Relaxed structures: Hf2PdAu3

In Hf2PdAu3, a fraction x of the Au atoms was replaced by Ag. Every composition used one cell of 12 atoms with 6 of these sites, and the atoms and the lattice relaxed.

Hf2PdAu3 (P4mm), relaxed in PBEsol (VASP):
{"group": "P4mm", "cell": {"a": 3.491, "c": 8.601}, "sites": [["Au", "1a", 0, 0, 0.6592], ["Au", "1b", 0.5, 0.5, 0.1643], ["Au", "1b", 0.5, 0.5, 0.8299], ["Hf", "1a", 0, 0, 0], ["Hf", "1b", 0.5, 0.5, 0.4896], ["Pd", "1a", 0, 0, 0.331]]}

Hf2PdAu3 (P4mm), relaxed in optPBE-vdW (VASP):
{"group": "P4mm", "cell": {"a": 3.552, "c": 8.751}, "sites": [["Au", "1a", 0, 0, 0.6578], ["Au", "1b", 0.5, 0.5, 0.164], ["Au", "1b", 0.5, 0.5, 0.831], ["Hf", "1a", 0, 0, 0], ["Hf", "1b", 0.5, 0.5, 0.4893], ["Pd", "1a", 0, 0, 0.3319]]}

Hf4Pd2AgAu5 (I4mm), relaxed in PBEsol (VASP):
{"group": "I4mm", "cell": {"a": 4.932, "c": 17.237}, "sites": [["Ag", "2a", 0, 0, 0.3325], ["Au", "2a", 0, 0, 0.8288], ["Au", "4b", 0, 0.5, 0.0819], ["Au", "4b", 0, 0.5, 0.4143], ["Hf", "2a", 0, 0, 0.5013], ["Hf", "2a", 0, 0, 0.9988], ["Hf", "4b", 0, 0.5, 0.2438], ["Pd", "2a", 0, 0, 0.1679], ["Pd", "2a", 0, 0, 0.6649]]}

Hf4Pd2AgAu5 (I4mm), relaxed in optPBE-vdW (VASP):
{"group": "I4mm", "cell": {"a": 5.018, "c": 17.543}, "sites": [["Ag", "2a", 0, 0, 0.3322], ["Au", "2a", 0, 0, 0.828], ["Au", "4b", 0, 0.5, 0.0817], ["Au", "4b", 0, 0.5, 0.4147], ["Hf", "2a", 0, 0, 0.5016], ["Hf", "2a", 0, 0, 0.9987], ["Hf", "4b", 0, 0.5, 0.2435], ["Pd", "2a", 0, 0, 0.1689], ["Pd", "2a", 0, 0, 0.6653]]}

Hf4Pd2Ag3Au3 (I4mm), relaxed in PBEsol (VASP) (doubtful: two programs disagree under PBEsol):
{"group": "I4mm", "cell": {"a": 4.923, "c": 17.292}, "sites": [["Ag", "2a", 0, 0, 0.3321], ["Ag", "4b", 0, 0.5, 0.0835], ["Au", "2a", 0, 0, 0.8282], ["Au", "4b", 0, 0.5, 0.4158], ["Hf", "2a", 0, 0, 0.4994], ["Hf", "2a", 0, 0, 0.9966], ["Hf", "4b", 0, 0.5, 0.2441], ["Pd", "2a", 0, 0, 0.1672], ["Pd", "2a", 0, 0, 0.6639]]}

Hf4Pd2Ag3Au3 (I4mm), relaxed in optPBE-vdW (VASP):
{"group": "I4mm", "cell": {"a": 5.01, "c": 17.609}, "sites": [["Ag", "2a", 0, 0, 0.3317], ["Ag", "4b", 0, 0.5, 0.0835], ["Au", "2a", 0, 0, 0.8273], ["Au", "4b", 0, 0.5, 0.4164], ["Hf", "2a", 0, 0, 0.4994], ["Hf", "2a", 0, 0, 0.9962], ["Hf", "4b", 0, 0.5, 0.244], ["Pd", "2a", 0, 0, 0.1679], ["Pd", "2a", 0, 0, 0.664]]}

Hf4Pd2Ag5Au (I4mm), relaxed in PBEsol (VASP):
{"group": "I4mm", "cell": {"a": 4.911, "c": 17.375}, "sites": [["Ag", "2a", 0, 0, 0.0835], ["Ag", "2a", 0, 0, 0.412], ["Ag", "2a", 0, 0, 0.5823], ["Ag", "4b", 0, 0.5, 0.3316], ["Au", "2a", 0, 0, 0.9156], ["Hf", "2a", 0, 0, 0.2418], ["Hf", "2a", 0, 0, 0.744], ["Hf", "4b", 0, 0.5, 0.4992], ["Pd", "4b", 0, 0.5, 0.1667]]}

Hf4Pd2Ag5Au (I4mm), relaxed in optPBE-vdW (VASP):
{"group": "I4mm", "cell": {"a": 4.996, "c": 17.709}, "sites": [["Ag", "2a", 0, 0, 0.0834], ["Ag", "2a", 0, 0, 0.4121], ["Ag", "2a", 0, 0, 0.582], ["Ag", "4b", 0, 0.5, 0.3312], ["Au", "2a", 0, 0, 0.9162], ["Hf", "2a", 0, 0, 0.2414], ["Hf", "2a", 0, 0, 0.7437], ["Hf", "4b", 0, 0.5, 0.4992], ["Pd", "4b", 0, 0.5, 0.1673]]}

Hf2PdAg3 (P4mm), relaxed in optPBE-vdW (VASP):
{"group": "P4mm", "cell": {"a": 3.529, "c": 8.881}, "sites": [["Ag", "1a", 0, 0, 0.6635], ["Ag", "1b", 0.5, 0.5, 0.1648], ["Ag", "1b", 0.5, 0.5, 0.8257], ["Hf", "1a", 0, 0, 0.0005], ["Hf", "1b", 0.5, 0.5, 0.4844], ["Pd", "1a", 0, 0, 0.3353]]}
